Relaxed structures: HfCd

In HfCd, every Cd atom was replaced by Li, Mg or In. Each began in the structure of HfCd, and the atoms and the lattice relaxed within its symmetry.

HfCd (P4/nmm), relaxed in r2SCAN (our DFT code):
{"group": "P4/nmm", "origin": 2, "cell": {"a": 3.044, "c": 9.209}, "sites": [["Cd", "2c", 0.25, 0.25, 0.377], ["Hf", "2c", 0.25, 0.25, 0.882]]}

HfCd (P4/nmm), relaxed in AM05 (VASP):
{"group": "P4/nmm", "origin": 2, "cell": {"a": 3.021, "c": 9.084}, "sites": [["Cd", "2c", 0.25, 0.25, 0.3767], ["Hf", "2c", 0.25, 0.25, 0.8814]]}

HfCd (P4/nmm), relaxed in optPBE-vdW (VASP):
{"group": "P4/nmm", "origin": 2, "cell": {"a": 3.078, "c": 9.276}, "sites": [["Cd", "2c", 0.25, 0.25, 0.3745], ["Hf", "2c", 0.25, 0.25, 0.8834]]}

HfCd (P4/nmm), relaxed in r2SCAN+SOC (our DFT code):
{"group": "P4/nmm", "origin": 2, "cell": {"a": 3.043, "c": 9.196}, "sites": [["Cd", "2c", 0.25, 0.25, 0.377], ["Hf", "2c", 0.25, 0.25, 0.882]]}

HfCd (P4/nmm), relaxed in HSE06 (our DFT code):
{"group": "P4/nmm", "origin": 2, "cell": {"a": 3.064, "c": 9.258}, "sites": [["Cd", "2c", 0.25, 0.25, 0.3774], ["Hf", "2c", 0.25, 0.25, 0.8826]]}

HfLi (P4/nmm), relaxed in r2SCAN (our DFT code):
{"group": "P4/nmm", "origin": 2, "cell": {"a": 3.115, "c": 8.756}, "sites": [["Hf", "2c", 0.25, 0.25, 0.8842], ["Li", "2c", 0.25, 0.25, 0.3886]]}

HfLi (P4/nmm), relaxed in PBEsol (our DFT code):
{"group": "P4/nmm", "origin": 2, "cell": {"a": 3.084, "c": 8.661}, "sites": [["Hf", "2c", 0.25, 0.25, 0.8836], ["Li", "2c", 0.25, 0.25, 0.3875]]}

HfLi (P4/nmm), relaxed in AM05 (VASP):
{"group": "P4/nmm", "origin": 2, "cell": {"a": 3.08, "c": 8.705}, "sites": [["Hf", "2c", 0.25, 0.25, 0.8844], ["Li", "2c", 0.25, 0.25, 0.3876]]}

HfLi (P4/nmm), relaxed in optPBE-vdW (VASP):
{"group": "P4/nmm", "origin": 2, "cell": {"a": 3.127, "c": 8.622}, "sites": [["Hf", "2c", 0.25, 0.25, 0.882], ["Li", "2c", 0.25, 0.25, 0.3906]]}

HfLi (P4/nmm), relaxed in r2SCAN+SOC (our DFT code):
{"group": "P4/nmm", "origin": 2, "cell": {"a": 3.112, "c": 8.757}, "sites": [["Hf", "2c", 0.25, 0.25, 0.8842], ["Li", "2c", 0.25, 0.25, 0.388]]}

HfLi (P4/nmm), relaxed in HSE06 (our DFT code):
{"group": "P4/nmm", "origin": 2, "cell": {"a": 3.136, "c": 8.701}, "sites": [["Hf", "2c", 0.25, 0.25, 0.8838], ["Li", "2c", 0.25, 0.25, 0.3908]]}

HfMg (P4/nmm), relaxed in r2SCAN (our DFT code):
{"group": "P4/nmm", "origin": 2, "cell": {"a": 3.056, "c": 9.625}, "sites": [["Hf", "2c", 0.25, 0.25, 0.8885], ["Mg", "2c", 0.25, 0.25, 0.3735]]}

HfMg (P4/nmm), relaxed in PBEsol (our DFT code):
{"group": "P4/nmm", "origin": 2, "cell": {"a": 3.034, "c": 9.541}, "sites": [["Hf", "2c", 0.25, 0.25, 0.8883], ["Mg", "2c", 0.25, 0.25, 0.3725]]}

HfMg (P4/nmm), relaxed in AM05 (VASP):
{"group": "P4/nmm", "origin": 2, "cell": {"a": 3.032, "c": 9.564}, "sites": [["Hf", "2c", 0.25, 0.25, 0.8889], ["Mg", "2c", 0.25, 0.25, 0.3726]]}

HfMg (P4/nmm), relaxed in optPBE-vdW (VASP):
{"group": "P4/nmm", "origin": 2, "cell": {"a": 3.074, "c": 9.575}, "sites": [["Hf", "2c", 0.25, 0.25, 0.8877], ["Mg", "2c", 0.25, 0.25, 0.374]]}

HfMg (P4/nmm), relaxed in r2SCAN+SOC (our DFT code):
{"group": "P4/nmm", "origin": 2, "cell": {"a": 3.054, "c": 9.628}, "sites": [["Hf", "2c", 0.25, 0.25, 0.8888], ["Mg", "2c", 0.25, 0.25, 0.373]]}

HfMg (P4/nmm), relaxed in HSE06 (our DFT code):
{"group": "P4/nmm", "origin": 2, "cell": {"a": 3.072, "c": 9.663}, "sites": [["Hf", "2c", 0.25, 0.25, 0.8897], ["Mg", "2c", 0.25, 0.25, 0.374]]}

HfIn (P4/nmm), unstable to distortion according to a learned potential, relaxed in r2SCAN (our DFT code) (doubtful: two programs disagree under PBEsol):
{"group": "P4/nmm", "origin": 2, "cell": {"a": 3.143, "c": 9.155}, "sites": [["Hf", "2c", 0.25, 0.25, 0.884], ["In", "2c", 0.25, 0.25, 0.3676]]}

HfIn (P4/nmm), unstable to distortion according to a learned potential, relaxed in PBEsol (our DFT code) (doubtful: two programs disagree under PBEsol):
{"group": "P4/nmm", "origin": 2, "cell": {"a": 3.114, "c": 9.086}, "sites": [["Hf", "2c", 0.25, 0.25, 0.8838], ["In", "2c", 0.25, 0.25, 0.3681]]}

HfIn (P4/nmm), unstable to distortion according to a learned potential, relaxed in AM05 (VASP):
{"group": "P4/nmm", "origin": 2, "cell": {"a": 3.112, "c": 9.074}, "sites": [["Hf", "2c", 0.25, 0.25, 0.8839], ["In", "2c", 0.25, 0.25, 0.368]]}

HfIn (P4/nmm), unstable to distortion according to a learned potential, relaxed in optPBE-vdW (VASP):
{"group": "P4/nmm", "origin": 2, "cell": {"a": 3.17, "c": 9.288}, "sites": [["Hf", "2c", 0.25, 0.25, 0.8868], ["In", "2c", 0.25, 0.25, 0.3662]]}

HfIn (P4/nmm), unstable to distortion according to a learned potential, relaxed in r2SCAN+SOC (our DFT code):
{"group": "P4/nmm", "origin": 2, "cell": {"a": 3.141, "c": 9.142}, "sites": [["Hf", "2c", 0.25, 0.25, 0.8839], ["In", "2c", 0.25, 0.25, 0.3672]]}

HfIn (P4/nmm), unstable to distortion according to a learned potential, relaxed in HSE06 (our DFT code):
{"group": "P4/nmm", "origin": 2, "cell": {"a": 3.145, "c": 9.323}, "sites": [["Hf", "2c", 0.25, 0.25, 0.8874], ["In", "2c", 0.25, 0.25, 0.3664]]}

HfMg (P4/nmm), held on the lattice of HfCd, relaxed in r2SCAN (our DFT code):
{"group": "P4/nmm", "origin": 2, "cell": {"a": 3.044, "c": 9.21}, "sites": [["Hf", "2c", 0.25, 0.25, 0.8845], ["Mg", "2c", 0.25, 0.25, 0.3768]]}

HfMg (P4/nmm), held on the lattice of HfCd, relaxed in PBEsol (our DFT code):
{"group": "P4/nmm", "origin": 2, "cell": {"a": 3.024, "c": 9.041}, "sites": [["Hf", "2c", 0.25, 0.25, 0.8829], ["Mg", "2c", 0.25, 0.25, 0.3767]]}

HfMg (P4/nmm), held on the lattice of HfCd, relaxed in AM05 (VASP):
{"group": "P4/nmm", "origin": 2, "cell": {"a": 3.021, "c": 9.084}, "sites": [["Hf", "2c", 0.25, 0.25, 0.884], ["Mg", "2c", 0.25, 0.25, 0.3764]]}

HfMg (P4/nmm), held on the lattice of HfCd, relaxed in optPBE-vdW (VASP):
{"group": "P4/nmm", "origin": 2, "cell": {"a": 3.078, "c": 9.276}, "sites": [["Hf", "2c", 0.25, 0.25, 0.885], ["Mg", "2c", 0.25, 0.25, 0.3763]]}

HfMg (P4/nmm), held on the lattice of HfCd, relaxed in r2SCAN+SOC (our DFT code):
{"group": "P4/nmm", "origin": 2, "cell": {"a": 3.043, "c": 9.195}, "sites": [["Hf", "2c", 0.25, 0.25, 0.8846], ["Mg", "2c", 0.25, 0.25, 0.3765]]}

HfMg (P4/nmm), held on the lattice of HfCd, relaxed in HSE06 (our DFT code):
{"group": "P4/nmm", "origin": 2, "cell": {"a": 3.063, "c": 9.263}, "sites": [["Hf", "2c", 0.25, 0.25, 0.8862], ["Mg", "2c", 0.25, 0.25, 0.3768]]}
